Relaxed structures: K2BaIrO5

Hydrostatic pressure was applied to K2BaIrO5. The atoms and the lattice relaxed at each pressure.

K2BaIrO5 (Immm), unstable to distortion according to a learned potential, relaxed in r2SCAN-L (VASP):
{"group": "Immm", "cell": {"a": 3.859, "b": 5.905, "c": 12.576}, "sites": [["Ba", "2b", 0, 0.5, 0.5], ["Ir", "2d", 0, 0.5, 0], ["K", "4i", 0, 0, 0.2816], ["O", "2c", 0, 0, 0.5], ["O", "8l", 0, 0.2621, 0.1086]]}

K2BaIrO5 (Immm), at 2 GPa, relaxed in r2SCAN (VASP):
{"group": "Immm", "cell": {"a": 3.828, "b": 5.861, "c": 12.437}, "sites": [["Ba", "2b", 0, 0.5, 0.5], ["Ir", "2d", 0, 0.5, 0], ["K", "4i", 0, 0, 0.2808], ["O", "2c", 0, 0, 0.5], ["O", "8l", 0, 0.2624, 0.1091]]}

K2BaIrO5 (Immm), at 2 GPa, relaxed in PBEsol (VASP):
{"group": "Immm", "cell": {"a": 3.797, "b": 5.81, "c": 12.389}, "sites": [["Ba", "2b", 0, 0.5, 0.5], ["Ir", "2d", 0, 0.5, 0], ["K", "4i", 0, 0, 0.281], ["O", "2c", 0, 0, 0.5], ["O", "8l", 0, 0.2602, 0.1091]]}

K2BaIrO5 (Immm), at 2 GPa, relaxed in r2SCAN-L (VASP):
{"group": "Immm", "cell": {"a": 3.84, "b": 5.855, "c": 12.431}, "sites": [["Ba", "2b", 0, 0.5, 0.5], ["Ir", "2d", 0, 0.5, 0], ["K", "4i", 0, 0, 0.2811], ["O", "2c", 0, 0, 0.5], ["O", "8l", 0, 0.2607, 0.1097]]}

K2BaIrO5 (Immm), at 4 GPa, relaxed in r2SCAN (VASP):
{"group": "Immm", "cell": {"a": 3.811, "b": 5.817, "c": 12.316}, "sites": [["Ba", "2b", 0, 0.5, 0.5], ["Ir", "2d", 0, 0.5, 0], ["K", "4i", 0, 0, 0.2806], ["O", "2c", 0, 0, 0.5], ["O", "8l", 0, 0.2612, 0.11]]}

K2BaIrO5 (Immm), at 4 GPa, relaxed in PBEsol (VASP):
{"group": "Immm", "cell": {"a": 3.782, "b": 5.765, "c": 12.266}, "sites": [["Ba", "2b", 0, 0.5, 0.5], ["Ir", "2d", 0, 0.5, 0], ["K", "4i", 0, 0, 0.2807], ["O", "2c", 0, 0, 0.5], ["O", "8l", 0, 0.2589, 0.11]]}

K2BaIrO5 (Immm), at 4 GPa, relaxed in r2SCAN-L (VASP):
{"group": "Immm", "cell": {"a": 3.822, "b": 5.811, "c": 12.311}, "sites": [["Ba", "2b", 0, 0.5, 0.5], ["Ir", "2d", 0, 0.5, 0], ["K", "4i", 0, 0, 0.281], ["O", "2c", 0, 0, 0.5], ["O", "8l", 0, 0.2596, 0.1106]]}

K2BaIrO5 (Immm), at 6 GPa, relaxed in r2SCAN (VASP):
{"group": "Immm", "cell": {"a": 3.795, "b": 5.778, "c": 12.211}, "sites": [["Ba", "2b", 0, 0.5, 0.5], ["Ir", "2d", 0, 0.5, 0], ["K", "4i", 0, 0, 0.2805], ["O", "2c", 0, 0, 0.5], ["O", "8l", 0, 0.2602, 0.1107]]}

K2BaIrO5 (Immm), at 6 GPa, relaxed in PBEsol (VASP):
{"group": "Immm", "cell": {"a": 3.768, "b": 5.724, "c": 12.16}, "sites": [["Ba", "2b", 0, 0.5, 0.5], ["Ir", "2d", 0, 0.5, 0], ["K", "4i", 0, 0, 0.2807], ["O", "2c", 0, 0, 0.5], ["O", "8l", 0, 0.2578, 0.1108]]}

K2BaIrO5 (Immm), at 6 GPa, relaxed in r2SCAN-L (VASP):
{"group": "Immm", "cell": {"a": 3.807, "b": 5.77, "c": 12.204}, "sites": [["Ba", "2b", 0, 0.5, 0.5], ["Ir", "2d", 0, 0.5, 0], ["K", "4i", 0, 0, 0.2809], ["O", "2c", 0, 0, 0.5], ["O", "8l", 0, 0.2585, 0.1114]]}

K2BaIrO5 (Immm), at 8 GPa, relaxed in r2SCAN (VASP):
{"group": "Immm", "cell": {"a": 3.781, "b": 5.742, "c": 12.118}, "sites": [["Ba", "2b", 0, 0.5, 0.5], ["Ir", "2d", 0, 0.5, 0], ["K", "4i", 0, 0, 0.2805], ["O", "2c", 0, 0, 0.5], ["O", "8l", 0, 0.2592, 0.1114]]}

K2BaIrO5 (Immm), at 8 GPa, relaxed in PBEsol (VASP):
{"group": "Immm", "cell": {"a": 3.755, "b": 5.687, "c": 12.066}, "sites": [["Ba", "2b", 0, 0.5, 0.5], ["Ir", "2d", 0, 0.5, 0], ["K", "4i", 0, 0, 0.2808], ["O", "2c", 0, 0, 0.5], ["O", "8l", 0, 0.2568, 0.1115]]}

K2BaIrO5 (Immm), at 8 GPa, relaxed in r2SCAN-L (VASP):
{"group": "Immm", "cell": {"a": 3.792, "b": 5.732, "c": 12.11}, "sites": [["Ba", "2b", 0, 0.5, 0.5], ["Ir", "2d", 0, 0.5, 0], ["K", "4i", 0, 0, 0.281], ["O", "2c", 0, 0, 0.5], ["O", "8l", 0, 0.2576, 0.112]]}
